Relaxed structures: BaSnZnSb2

In BaSnZnSb2, a fraction x of the Ba atoms was replaced by Sr. Every composition used one cell of 10 atoms with 2 of these sites, and the atoms and the lattice relaxed.

BaSnZnSb2 (Cmc21), relaxed in PBEsol (VASP):
{"group": "Cmc2_1", "cell": {"a": 4.761, "b": 17.393, "c": 7.266}, "sites": [["Ba", "4a", 0, 0.1883, 0.4987], ["Sb", "4a", 0, 0.1665, 0.0099], ["Sb", "4a", 0, 0.453, 0.9861], ["Sn", "4a", 0, 0.0219, 0.7902], ["Zn", "4a", 0, 0.3977, 0.6213]]}

BaSnZnSb2 (Cmc21), relaxed in LDA (SIESTA):
{"group": "Cmc2_1", "cell": {"a": 4.749, "b": 17.203, "c": 7.213}, "sites": [["Ba", "4a", 0, 0.1888, 0.4944], ["Sb", "4a", 0, 0.1676, 0.0069], ["Sb", "4a", 0, 0.4519, 0.9903], ["Sn", "4a", 0, 0.0213, 0.7897], ["Zn", "4a", 0, 0.3972, 0.6249]]}

BaSrSn2Zn2Sb4 (Cm), relaxed in PBEsol (VASP):
{"group": "Cm", "cell": {"a": 17.052, "b": 4.782, "c": 7.176, "beta": 90.2}, "sites": [["Ba", "2a", 0.1903, 0, 0.0068], ["Sb", "2a", 0.0494, 0.5, 0.0066], ["Sb", "2a", 0.1688, 0, 0.4966], ["Sb", "2a", 0.334, 0.5, 0.9881], ["Sb", "2a", 0.448, 0, 0.5047], ["Sn", "2a", 0.0189, 0, 0.712], ["Sn", "2a", 0.4799, 0.5, 0.2116], ["Sr", "2a", 0.3106, 0.5, 0.503], ["Zn", "2a", 0.1022, 0.5, 0.3808], ["Zn", "2a", 0.3981, 0, 0.8773]]}

BaSrSn2Zn2Sb4 (Cm), relaxed in LDA (SIESTA):
{"group": "Cm", "cell": {"a": 16.79, "b": 4.788, "c": 7.085, "beta": 90.69}, "sites": [["Ba", "2a", 0.1913, 0, 0.0158], ["Sb", "2a", 0.051, 0.5, 0.9993], ["Sb", "2a", 0.1699, 0, 0.5043], ["Sb", "2a", 0.3334, 0.5, 0.9896], ["Sb", "2a", 0.4455, 0, 0.4944], ["Sn", "2a", 0.0176, 0, 0.7128], ["Sn", "2a", 0.4815, 0.5, 0.2124], ["Sr", "2a", 0.3103, 0.5, 0.5101], ["Zn", "2a", 0.1026, 0.5, 0.3795], ["Zn", "2a", 0.3969, 0, 0.8694]]}

SrSnZnSb2 (Cmc21), relaxed in LDA (SIESTA):
{"group": "Cmc2_1", "cell": {"a": 4.772, "b": 16.514, "c": 7.002}, "sites": [["Sb", "4a", 0, 0.1718, 0.0013], ["Sb", "4a", 0, 0.4446, 0.0066], ["Sn", "4a", 0, 0.0186, 0.788], ["Sr", "4a", 0, 0.1906, 0.4855], ["Zn", "4a", 0, 0.3962, 0.6247]]}
